Relaxed structures: Zr3IrN

One point defect at a time was put into Zr3IrN: Zr vacancy (15-fold site); Ir vacancy; Zr-on-Ir antisite. The perfect cell has 30 atoms. Its lattice was held, and the atoms relaxed.

Zr3IrN (Cmcm), relaxed in r2SCAN:
{"group": "Cmcm", "cell": {"a": 3.328, "b": 11.51, "c": 8.854}, "sites": [["Ir", "4c", 0, 0.2535, 0.75], ["N", "4a", 0, 0, 0], ["Zr", "4c", 0, 0.0576, 0.25], ["Zr", "8f", 0, 0.3695, 0.0588]]}

Zr3IrN (Cmcm), relaxed in PBEsol:
{"group": "Cmcm", "cell": {"a": 3.275, "b": 11.428, "c": 8.808}, "sites": [["Ir", "4c", 0, 0.2536, 0.75], ["N", "4a", 0, 0, 0], ["Zr", "4c", 0, 0.0556, 0.25], ["Zr", "8f", 0, 0.3696, 0.056]]}

A neutral Zr vacancy (15-fold site) in Zr3IrN (Cmcm), 30-atom cell, relaxed in r2SCAN:
29
Lattice="4.9915 -5.7549 0 -4.9915 -5.7549 0 0 0 -8.854" pbc="T T T"
N 1.664 -5.716 -8.841
Zr -0.016 -7.23 -8.329
Zr 3.344 -7.23 -8.329
Zr 0.017 -10.904 -6.674
Ir 1.664 -8.677 -6.699
Zr -1.681 -5.149 -6.674
Ir -1.585 -8.752 -6.574
Zr 1.664 -5.085 -6.625
Ir -0.079 -2.997 -6.574
Zr -3.328 -7.285 -4.984
Zr -0.003 -7.269 -4.94
Zr 3.33 -7.269 -4.94
N -1.671 -5.773 -4.405
N 1.664 -5.769 -4.425
N 0.007 -0.018 -4.405
Zr -3.328 -4.303 -3.907
Zr -0.03 -4.274 -3.929
Zr 3.358 -4.274 -3.929
Ir 1.664 -2.864 -2.398
Ir 0.015 -8.567 -2.164
Zr -1.67 -6.432 -2.167
Zr 1.664 -6.392 -2.21
Ir -1.679 -2.812 -2.164
Zr 0.007 -0.677 -2.167
Zr -3.328 -4.315 -0.494
Zr 0.013 -4.17 -0.513
Zr 3.314 -4.17 -0.513
N -1.526 -5.633 -0.025
N 4.854 -5.633 -0.025

A neutral Zr vacancy (15-fold site) in Zr3IrN (Cmcm), 30-atom cell, relaxed in PBEsol:
29
Lattice="4.9128 -5.7142 0 -4.9128 -5.7142 0 0 0 -8.8082" pbc="T T T"
N 1.638 -5.702 -8.801
Zr -0.029 -7.184 -8.306
Zr 3.304 -7.184 -8.306
Zr 0.017 -10.83 -6.634
Ir -1.628 -8.667 -6.594
Ir 1.638 -8.604 -6.648
Zr -1.655 -5.116 -6.634
Zr 1.638 -5.103 -6.589
Ir -0.009 -2.953 -6.594
Zr -3.275 -7.208 -4.911
Zr -0.011 -7.228 -4.896
Zr 3.286 -7.228 -4.896
N -1.642 -5.731 -4.385
N 1.638 -5.736 -4.403
N 0.004 -0.017 -4.385
Zr -3.275 -4.255 -3.911
Zr -0.021 -4.246 -3.935
Zr 3.297 -4.246 -3.935
Ir 1.638 -2.845 -2.348
Ir 0 -8.514 -2.161
Zr -1.646 -6.356 -2.159
Zr 1.638 -6.341 -2.198
Ir -1.637 -2.8 -2.161
Zr 0.008 -0.642 -2.159
Zr -3.275 -4.292 -0.47
Zr 0.029 -4.143 -0.478
Zr 3.246 -4.143 -0.478
N -1.516 -5.598 -0.015
N 4.791 -5.598 -0.015

A neutral Ir vacancy in Zr3IrN (Cmcm), 30-atom cell, relaxed in r2SCAN:
{"group": "Amm2", "cell": {"a": 8.854, "b": 9.983, "c": 11.51}, "sites": [["Ir", "2a", 0, 0, 0.0792], ["Ir", "4d", 0, 0.1676, 0.5829], ["Ir", "4e", 0.5, 0.1624, 0.0861], ["N", "4c", 0.2526, 0, 0.3364], ["N", "8f", 0.2499, 0.1706, 0.8342], ["Zr", "2a", 0, 0, 0.3948], ["Zr", "2b", 0.5, 0, 0.2758], ["Zr", "4c", 0.1848, 0, 0.7061], ["Zr", "4c", 0.3092, 0, 0.96], ["Zr", "4d", 0, 0.1685, 0.8919], ["Zr", "4e", 0.5, 0.1647, 0.7682], ["Zr", "8f", 0.193, 0.1659, 0.2028], ["Zr", "8f", 0.3151, 0.1688, 0.463]]}

A neutral Ir vacancy in Zr3IrN (Cmcm), 30-atom cell, relaxed in PBEsol:
{"group": "Amm2", "cell": {"a": 8.808, "b": 9.826, "c": 11.428}, "sites": [["Ir", "2a", 0, 0, 0.0787], ["Ir", "4d", 0, 0.1679, 0.5823], ["Ir", "4e", 0.5, 0.1617, 0.0864], ["N", "4c", 0.2526, 0, 0.3364], ["N", "8f", 0.2503, 0.1703, 0.834], ["Zr", "2a", 0, 0, 0.3929], ["Zr", "2b", 0.5, 0, 0.2776], ["Zr", "4c", 0.1874, 0, 0.7062], ["Zr", "4c", 0.307, 0, 0.9606], ["Zr", "4d", 0, 0.1682, 0.8895], ["Zr", "4e", 0.5, 0.1643, 0.7697], ["Zr", "8f", 0.1956, 0.1655, 0.203], ["Zr", "8f", 0.3129, 0.1688, 0.4634]]}

A neutral Zr-on-Ir antisite in Zr3IrN (Cmcm), 30-atom cell, relaxed in r2SCAN:
{"group": "Amm2", "cell": {"a": 8.854, "b": 9.983, "c": 11.51}, "sites": [["Ir", "2a", 0, 0, 0.0779], ["Ir", "4d", 0, 0.1703, 0.5795], ["Ir", "4e", 0.5, 0.1624, 0.0853], ["N", "4c", 0.2486, 0, 0.3323], ["N", "8f", 0.2472, 0.1681, 0.8338], ["Zr", "2a", 0, 0, 0.3929], ["Zr", "2b", 0.5, 0, 0.2804], ["Zr", "2b", 0.5, 0, 0.5918], ["Zr", "4c", 0.192, 0, 0.7046], ["Zr", "4c", 0.3086, 0, 0.9637], ["Zr", "4d", 0, 0.1677, 0.8899], ["Zr", "4e", 0.5, 0.1737, 0.7805], ["Zr", "8f", 0.1939, 0.1661, 0.2012], ["Zr", "8f", 0.3041, 0.172, 0.4613]]}

A neutral Zr-on-Ir antisite in Zr3IrN (Cmcm), 30-atom cell, relaxed in PBEsol:
{"group": "Amm2", "cell": {"a": 8.808, "b": 9.826, "c": 11.428}, "sites": [["Ir", "2a", 0, 0, 0.078], ["Ir", "4d", 0, 0.1691, 0.5794], ["Ir", "4e", 0.5, 0.1638, 0.0859], ["N", "4c", 0.2486, 0, 0.3323], ["N", "8f", 0.2478, 0.1674, 0.8336], ["Zr", "2a", 0, 0, 0.3895], ["Zr", "2b", 0.5, 0, 0.2808], ["Zr", "2b", 0.5, 0, 0.5913], ["Zr", "4c", 0.1945, 0, 0.7051], ["Zr", "4c", 0.3063, 0, 0.9647], ["Zr", "4d", 0, 0.1675, 0.8882], ["Zr", "4e", 0.5, 0.1727, 0.7832], ["Zr", "8f", 0.1967, 0.1661, 0.2012], ["Zr", "8f", 0.3009, 0.171, 0.4609]]}
